Monoclinic In3GaV4O16 from first principles

This crystal was modelled from InVO4 (P2/c) by replacing 25% of the In by Ga in an ordered pattern.

Method
Structure relaxed by HSE06 in the program VASP. Also run on that structure: local-orbital PBEsol+U (SIESTA; U = 3.5 eV on V 3d). Relaxed separately: r2SCAN (VASP).

Computing times, on virtual CPUs of a shared AMD EPYC server
Method | k-points | One run
HSE06 (VASP) | 2×2×2 | not given
r2SCAN (VASP) | 4×4×4 | not given
PBEsol+U (SIESTA) | 4×4×4 | 4.7 min on 4 CPUs
SCAN+rVV10 (VASP) | 4×4×4 | not given
mBJ (VASP) | 4×4×4 | not given
B1WC (VASP) | 2×2×2 | not given
PBEsol+DMFT (w2dynamics) | 6×6×6 | not given
One run is the wall time to compute the 24-atom cell from scratch, at fixed geometry with those k-points, plus any analysis of its bands, orbitals and charges, which differs between methods. Semilocal runs correct the energies, forces and stresses of HSE06 (VASP) for a coarse k-mesh, and a single run's time leaves them out. DMFT's k-points and times are for primitive cells, which can have fewer atoms, and one run covers its bands and all the iterations of its loop.

The HSE06 k-mesh is coarse, which can put its gap about 0.1 eV off.

Structure
data_In3GaV4O16
_symmetry_space_group_name_H-M 'C2'
_symmetry_Int_Tables_number 5
_cell_length_a 9.304
_cell_length_b 11.242
_cell_length_c 6.641
_cell_angle_alpha 90
_cell_angle_beta 132.69
_cell_angle_gamma 90
loop_
_atom_site_label
_atom_site_fract_x
_atom_site_fract_y
_atom_site_fract_z
O1 0.0565 0.0641 0.3645
O2 0.0457 0.5565 0.3376
O3 0.1882 0.686 0.1242
O4 0.1985 0.1886 0.1481
O5 0.2333 0.4322 0.1895
O6 0.2471 0.9223 0.2105
O7 0.499 0.3309 0.297
O8 0.0041 0.322 0.3016
V1 0.2551 0.785 0.003
V2 0 0.9663 0.5
V3 0 0.4649 0.5
Ga1 0 0.5207 0
In1 0 0.0275 0
In2 0.2598 0.2227 0.5175

Stability
At 0 K, the machine-learned potential PET-MAD-S 1.6+D3(BJ) finds it unstable against strain. Its HSE06 energy of mixing from InVO4 and GaVO4 in the P2/c structure is +11 meV/atom.

Properties
Property | HSE06 | r2SCAN | PBEsol+U
Band gap (eV) | 3.12 | 1.99 | 2.02
Formation energy (eV/atom) | −2.081 | −2.266 | n/a
Volume per atom (Å³) | 10.64 | 10.70 | n/a
Harmonic-mean hole mass (m_e) | n/a | 1.27 | n/a

In HSE06 the gap is direct in this ordered cell; the valence edge is mainly O p; the conduction edge is mainly V d. mBJ in the program VASP disagrees on the harmonic-mean hole mass, giving 1.87 m_e. Dynamical mean-field theory (PBEsol+DMFT in w2dynamics; U = 5.8 eV and J = 0.64 eV on V d; a static U of 8 eV on O p) describes the paramagnet at 600 K. Such results depend on U and J, and a gap is typically 0.6 eV off. The paramagnet is an insulator, whose states are 2% V d just below the gap and 78% just above. It has a gap of about 2.5 eV and no large unscreened d moment.